Relaxed structures: AuAg3In2

In AuAg3In2, one Ag atom in 24 (site 4 of 6) was replaced by Mg, Cd or Hg. All runs used one cell of 48 atoms, in which the atoms and the lattice relaxed.

AuAg3In2 (P3m1), relaxed in r2SCAN:
{"group": "P3m1", "cell": {"a": 3.049, "c": 29.376}, "sites": [["Ag", "1a", 0, 0, 0.3165], ["Ag", "1a", 0, 0, 0.8422], ["Ag", "1a", 0, 0, 0.997], ["Ag", "1b", "1/3", "2/3", 0.5968], ["Ag", "1b", "1/3", "2/3", 0.9198], ["Ag", "1c", "2/3", "1/3", 0.7647], ["Au", "1b", "1/3", "2/3", 0.2383], ["Au", "1c", "2/3", "1/3", 0.0748], ["In", "1a", 0, 0, 0.1567], ["In", "1a", 0, 0, 0.5103], ["In", "1a", 0, 0, 0.6812], ["In", "1c", "2/3", "1/3", 0.4017]]}

AuAg3In2 (P3m1), relaxed in PBEsol:
{"group": "P3m1", "cell": {"a": 3.014, "c": 28.997}, "sites": [["Ag", "1a", 0, 0, 0.3179], ["Ag", "1a", 0, 0, 0.8416], ["Ag", "1a", 0, 0, 0.9966], ["Ag", "1b", "1/3", "2/3", 0.5963], ["Ag", "1b", "1/3", "2/3", 0.9193], ["Ag", "1c", "2/3", "1/3", 0.7639], ["Au", "1b", "1/3", "2/3", 0.2393], ["Au", "1c", "2/3", "1/3", 0.0747], ["In", "1a", 0, 0, 0.1571], ["In", "1a", 0, 0, 0.5097], ["In", "1a", 0, 0, 0.6806], ["In", "1c", "2/3", "1/3", 0.4028]]}

AuAg3In2 (P3m1), relaxed in HSE06:
{"group": "P3m1", "cell": {"a": 3.064, "c": 29.528}, "sites": [["Ag", "1a", 0, 0, 0.2364], ["Ag", "1b", "1/3", "2/3", 0.0016], ["Ag", "1b", "1/3", "2/3", 0.1582], ["Ag", "1b", "1/3", "2/3", 0.683], ["Ag", "1c", "2/3", "1/3", 0.0797], ["Ag", "1c", "2/3", "1/3", 0.4047], ["Au", "1a", 0, 0, 0.9235], ["Au", "1c", "2/3", "1/3", 0.7614], ["In", "1a", 0, 0, 0.5975], ["In", "1b", "1/3", "2/3", 0.3202], ["In", "1b", "1/3", "2/3", 0.4914], ["In", "1b", "1/3", "2/3", 0.8423]]}

Mg substituting for Ag (site 4 of 6) in AuAg3In2 (P3m1), 1 in 24, relaxed in r2SCAN:
{"group": "P3m1", "cell": {"a": 6.106, "c": 29.365}, "sites": [["Ag", "1b", "1/3", "2/3", 0.0788], ["Ag", "1b", "1/3", "2/3", 0.4043], ["Ag", "1c", "2/3", "1/3", 0.0025], ["Ag", "1c", "2/3", "1/3", 0.1582], ["Ag", "1c", "2/3", "1/3", 0.6836], ["Ag", "3d", 0.0045, 0.5023, 0.2356], ["Ag", "3d", 0.166, 0.332, 0.0024], ["Ag", "3d", 0.1664, 0.3328, 0.6834], ["Ag", "3d", 0.1677, 0.3354, 0.1569], ["Ag", "3d", 0.3341, 0.1671, 0.0797], ["Ag", "3d", 0.3351, 0.1676, 0.4044], ["Au", "1a", 0, 0, 0.9243], ["Au", "1b", "1/3", "2/3", 0.7614], ["Au", "3d", 0.0001, 0.5001, 0.9246], ["Au", "3d", 0.3333, 0.1667, 0.7616], ["In", "1a", 0, 0, 0.5976], ["In", "1c", "2/3", "1/3", 0.3178], ["In", "1c", "2/3", "1/3", 0.4908], ["In", "1c", "2/3", "1/3", 0.843], ["In", "3d", 0.1667, 0.3334, 0.4906], ["In", "3d", 0.1667, 0.3335, 0.8429], ["In", "3d", 0.1669, 0.3339, 0.3211], ["In", "3d", 0.5, 0.0001, 0.5985], ["Mg", "1a", 0, 0, 0.2322]]}

Mg substituting for Ag (site 4 of 6) in AuAg3In2 (P3m1), 1 in 24, relaxed in PBEsol:
{"group": "P3m1", "cell": {"a": 6.034, "c": 29.009}, "sites": [["Ag", "1b", "1/3", "2/3", 0.079], ["Ag", "1b", "1/3", "2/3", 0.4051], ["Ag", "1c", "2/3", "1/3", 0.0028], ["Ag", "1c", "2/3", "1/3", 0.1589], ["Ag", "1c", "2/3", "1/3", 0.6821], ["Ag", "3d", 0.0047, 0.5023, 0.2364], ["Ag", "3d", 0.1659, 0.3318, 0.0026], ["Ag", "3d", 0.1665, 0.333, 0.682], ["Ag", "3d", 0.1684, 0.3367, 0.1573], ["Ag", "3d", 0.3342, 0.1671, 0.0802], ["Ag", "3d", 0.3358, 0.1679, 0.4053], ["Au", "1a", 0, 0, 0.9243], ["Au", "1b", "1/3", "2/3", 0.7604], ["Au", "3d", 0.0001, 0.5001, 0.9247], ["Au", "3d", 0.3335, 0.1667, 0.7605], ["In", "1a", 0, 0, 0.5972], ["In", "1c", "2/3", "1/3", 0.3182], ["In", "1c", "2/3", "1/3", 0.4921], ["In", "1c", "2/3", "1/3", 0.8426], ["In", "3d", 0.0001, 0.5, 0.5973], ["In", "3d", 0.1667, 0.3333, 0.4911], ["In", "3d", 0.1667, 0.3335, 0.8424], ["In", "3d", 0.1669, 0.3338, 0.3219], ["Mg", "1a", 0, 0, 0.232]]}

Mg substituting for Ag (site 4 of 6) in AuAg3In2 (P3m1), 1 in 24, relaxed in HSE06:
{"group": "P3m1", "cell": {"a": 6.137, "c": 29.5}, "sites": [["Ag", "1b", "1/3", "2/3", 0.0783], ["Ag", "1b", "1/3", "2/3", 0.4059], ["Ag", "1c", "2/3", "1/3", 0.001], ["Ag", "1c", "2/3", "1/3", 0.1587], ["Ag", "1c", "2/3", "1/3", 0.683], ["Ag", "3d", 0.0046, 0.5023, 0.2369], ["Ag", "3d", 0.1661, 0.3322, 0.0009], ["Ag", "3d", 0.167, 0.334, 0.683], ["Ag", "3d", 0.1678, 0.3356, 0.1572], ["Ag", "3d", 0.3341, 0.167, 0.0792], ["Ag", "3d", 0.3348, 0.1674, 0.406], ["Au", "1a", 0, 0, 0.9226], ["Au", "1b", "1/3", "2/3", 0.7613], ["Au", "3d", 0, 0.5, 0.9228], ["Au", "3d", 0.3334, 0.1667, 0.7612], ["In", "1a", 0, 0, 0.5978], ["In", "1c", "2/3", "1/3", 0.3192], ["In", "1c", "2/3", "1/3", 0.4924], ["In", "1c", "2/3", "1/3", 0.842], ["In", "3d", 0.1666, 0.3331, 0.4925], ["In", "3d", 0.1666, 0.3333, 0.8419], ["In", "3d", 0.1667, 0.3334, 0.3224], ["In", "3d", 0.5, 0, 0.5975], ["Mg", "1a", 0, 0, 0.2327]]}

Cd substituting for Ag (site 4 of 6) in AuAg3In2 (P3m1), 1 in 24, relaxed in r2SCAN:
{"group": "P3m1", "cell": {"a": 6.104, "c": 29.437}, "sites": [["Ag", "1b", "1/3", "2/3", 0.0782], ["Ag", "1b", "1/3", "2/3", 0.4061], ["Ag", "1c", "2/3", "1/3", 0.0021], ["Ag", "1c", "2/3", "1/3", 0.1572], ["Ag", "1c", "2/3", "1/3", 0.6837], ["Ag", "3d", 0.0033, 0.5017, 0.2352], ["Ag", "3d", 0.1662, 0.3325, 0.0019], ["Ag", "3d", 0.1669, 0.3338, 0.6837], ["Ag", "3d", 0.1693, 0.3386, 0.156], ["Ag", "3d", 0.3336, 0.1668, 0.0791], ["Ag", "3d", 0.3354, 0.1677, 0.405], ["Au", "1a", 0, 0, 0.9241], ["Au", "1b", "1/3", "2/3", 0.7616], ["Au", "3d", 0.3334, 0.1667, 0.7615], ["Au", "3d", 0.5, 0.0001, 0.9243], ["Cd", "1a", 0, 0, 0.2322], ["In", "1a", 0, 0, 0.5992], ["In", "1c", "2/3", "1/3", 0.3175], ["In", "1c", "2/3", "1/3", 0.4902], ["In", "1c", "2/3", "1/3", 0.8428], ["In", "3d", 0.1665, 0.3329, 0.4917], ["In", "3d", 0.1668, 0.3335, 0.8428], ["In", "3d", 0.1671, 0.3341, 0.322], ["In", "3d", 0.5001, 0.0002, 0.5986]]}

Cd substituting for Ag (site 4 of 6) in AuAg3In2 (P3m1), 1 in 24, relaxed in PBEsol:
{"group": "P3m1", "cell": {"a": 6.033, "c": 29.051}, "sites": [["Ag", "1b", "1/3", "2/3", 0.0788], ["Ag", "1b", "1/3", "2/3", 0.4064], ["Ag", "1c", "2/3", "1/3", 0.0025], ["Ag", "1c", "2/3", "1/3", 0.158], ["Ag", "1c", "2/3", "1/3", 0.682], ["Ag", "3d", 0.0033, 0.5016, 0.2362], ["Ag", "3d", 0.1662, 0.3324, 0.0023], ["Ag", "3d", 0.1668, 0.3335, 0.6821], ["Ag", "3d", 0.1694, 0.3387, 0.1567], ["Ag", "3d", 0.3339, 0.1669, 0.0797], ["Ag", "3d", 0.3358, 0.1679, 0.4056], ["Au", "1a", 0, 0, 0.9242], ["Au", "1b", "1/3", "2/3", 0.7604], ["Au", "3d", 0.0002, 0.5001, 0.9244], ["Au", "3d", 0.3339, 0.167, 0.7605], ["Cd", "1a", 0, 0, 0.2327], ["In", "1a", 0, 0, 0.5977], ["In", "1c", "2/3", "1/3", 0.3185], ["In", "1c", "2/3", "1/3", 0.4922], ["In", "1c", "2/3", "1/3", 0.8425], ["In", "3d", 0, 0.5, 0.5973], ["In", "3d", 0.1665, 0.3329, 0.4918], ["In", "3d", 0.1667, 0.3334, 0.8423], ["In", "3d", 0.167, 0.334, 0.3224]]}

Cd substituting for Ag (site 4 of 6) in AuAg3In2 (P3m1), 1 in 24, relaxed in HSE06:
{"group": "P3m1", "cell": {"a": 6.138, "c": 29.553}, "sites": [["Ag", "1b", "1/3", "2/3", 0.0778], ["Ag", "1b", "1/3", "2/3", 0.4077], ["Ag", "1c", "2/3", "1/3", 0.0006], ["Ag", "1c", "2/3", "1/3", 0.1576], ["Ag", "1c", "2/3", "1/3", 0.6831], ["Ag", "3d", 0.003, 0.5015, 0.2366], ["Ag", "3d", 0.1664, 0.3329, 0.0004], ["Ag", "3d", 0.167, 0.334, 0.6831], ["Ag", "3d", 0.1691, 0.3383, 0.1564], ["Ag", "3d", 0.3334, 0.1667, 0.0786], ["Ag", "3d", 0.3353, 0.1676, 0.4065], ["Au", "1a", 0, 0, 0.9224], ["Au", "1b", "1/3", "2/3", 0.7613], ["Au", "3d", 0.3334, 0.1667, 0.7612], ["Au", "3d", 0.5001, 0.0003, 0.9224], ["Cd", "1a", 0, 0, 0.2332], ["In", "1a", 0, 0, 0.5986], ["In", "1c", "2/3", "1/3", 0.3192], ["In", "1c", "2/3", "1/3", 0.492], ["In", "1c", "2/3", "1/3", 0.8418], ["In", "3d", 0.1664, 0.3329, 0.4936], ["In", "3d", 0.1668, 0.3335, 0.8418], ["In", "3d", 0.1669, 0.3338, 0.3233], ["In", "3d", 0.5001, 0.0002, 0.5976]]}

Hg substituting for Ag (site 4 of 6) in AuAg3In2 (P3m1), 1 in 24, relaxed in r2SCAN:
{"group": "P3m1", "cell": {"a": 6.109, "c": 29.437}, "sites": [["Ag", "1b", "1/3", "2/3", 0.0777], ["Ag", "1b", "1/3", "2/3", 0.4068], ["Ag", "1c", "2/3", "1/3", 0.0019], ["Ag", "1c", "2/3", "1/3", 0.1567], ["Ag", "1c", "2/3", "1/3", 0.6835], ["Ag", "3d", 0.003, 0.5015, 0.235], ["Ag", "3d", 0.1661, 0.3322, 0.0016], ["Ag", "3d", 0.1671, 0.3342, 0.6837], ["Ag", "3d", 0.1706, 0.3412, 0.1554], ["Ag", "3d", 0.3331, 0.1666, 0.0788], ["Ag", "3d", 0.3373, 0.1687, 0.4056], ["Au", "1a", 0, 0, 0.9238], ["Au", "1b", "1/3", "2/3", 0.7615], ["Au", "3d", 0.0001, 0.5, 0.9241], ["Au", "3d", 0.3341, 0.167, 0.7615], ["Hg", "1a", 0, 0, 0.2324], ["In", "1a", 0, 0, 0.6], ["In", "1c", "2/3", "1/3", 0.3171], ["In", "1c", "2/3", "1/3", 0.4924], ["In", "1c", "2/3", "1/3", 0.8429], ["In", "3d", 0, 0.5, 0.5985], ["In", "3d", 0.1664, 0.3329, 0.4918], ["In", "3d", 0.1667, 0.3335, 0.8425], ["In", "3d", 0.1671, 0.3341, 0.3227]]}

Hg substituting for Ag (site 4 of 6) in AuAg3In2 (P3m1), 1 in 24, relaxed in PBEsol:
{"group": "P3m1", "cell": {"a": 6.037, "c": 29.054}, "sites": [["Ag", "1b", "1/3", "2/3", 0.0784], ["Ag", "1b", "1/3", "2/3", 0.4069], ["Ag", "1c", "2/3", "1/3", 0.0024], ["Ag", "1c", "2/3", "1/3", 0.1576], ["Ag", "1c", "2/3", "1/3", 0.682], ["Ag", "3d", 0.0025, 0.5013, 0.236], ["Ag", "3d", 0.1661, 0.3322, 0.0021], ["Ag", "3d", 0.1668, 0.3336, 0.6822], ["Ag", "3d", 0.1704, 0.3409, 0.1563], ["Ag", "3d", 0.3332, 0.1666, 0.0795], ["Ag", "3d", 0.3365, 0.1683, 0.4058], ["Au", "1a", 0, 0, 0.9241], ["Au", "1b", "1/3", "2/3", 0.7604], ["Au", "3d", 0.0001, 0.5001, 0.9243], ["Au", "3d", 0.3341, 0.1671, 0.7605], ["Hg", "1a", 0, 0, 0.2331], ["In", "1a", 0, 0, 0.5981], ["In", "1c", "2/3", "1/3", 0.3182], ["In", "1c", "2/3", "1/3", 0.4926], ["In", "1c", "2/3", "1/3", 0.8425], ["In", "3d", 0, 0.5, 0.5974], ["In", "3d", 0.1664, 0.3329, 0.492], ["In", "3d", 0.1668, 0.3336, 0.8422], ["In", "3d", 0.167, 0.3341, 0.3228]]}

Hg substituting for Ag (site 4 of 6) in AuAg3In2 (P3m1), 1 in 24, relaxed in HSE06:
{"group": "P3m1", "cell": {"a": 6.138, "c": 29.584}, "sites": [["Ag", "1b", "1/3", "2/3", 0.0776], ["Ag", "1b", "1/3", "2/3", 0.4082], ["Ag", "1c", "2/3", "1/3", 0.0005], ["Ag", "1c", "2/3", "1/3", 0.157], ["Ag", "1c", "2/3", "1/3", 0.683], ["Ag", "3d", 0.0024, 0.5012, 0.2363], ["Ag", "3d", 0.1665, 0.333, 0.0002], ["Ag", "3d", 0.1674, 0.3348, 0.6832], ["Ag", "3d", 0.1697, 0.3394, 0.156], ["Ag", "3d", 0.3333, 0.1666, 0.0783], ["Ag", "3d", 0.3361, 0.1681, 0.407], ["Au", "1a", 0, 0, 0.9223], ["Au", "1b", "1/3", "2/3", 0.7613], ["Au", "3d", 0, 0.5, 0.9223], ["Au", "3d", 0.3337, 0.1669, 0.7611], ["Hg", "1a", 0, 0, 0.2335], ["In", "1a", 0, 0, 0.599], ["In", "1c", "2/3", "1/3", 0.3189], ["In", "1c", "2/3", "1/3", 0.4937], ["In", "1c", "2/3", "1/3", 0.8418], ["In", "3d", 0.1664, 0.3328, 0.4937], ["In", "3d", 0.1667, 0.3334, 0.8416], ["In", "3d", 0.1669, 0.3337, 0.3237], ["In", "3d", 0.5001, 0.0002, 0.5977]]}
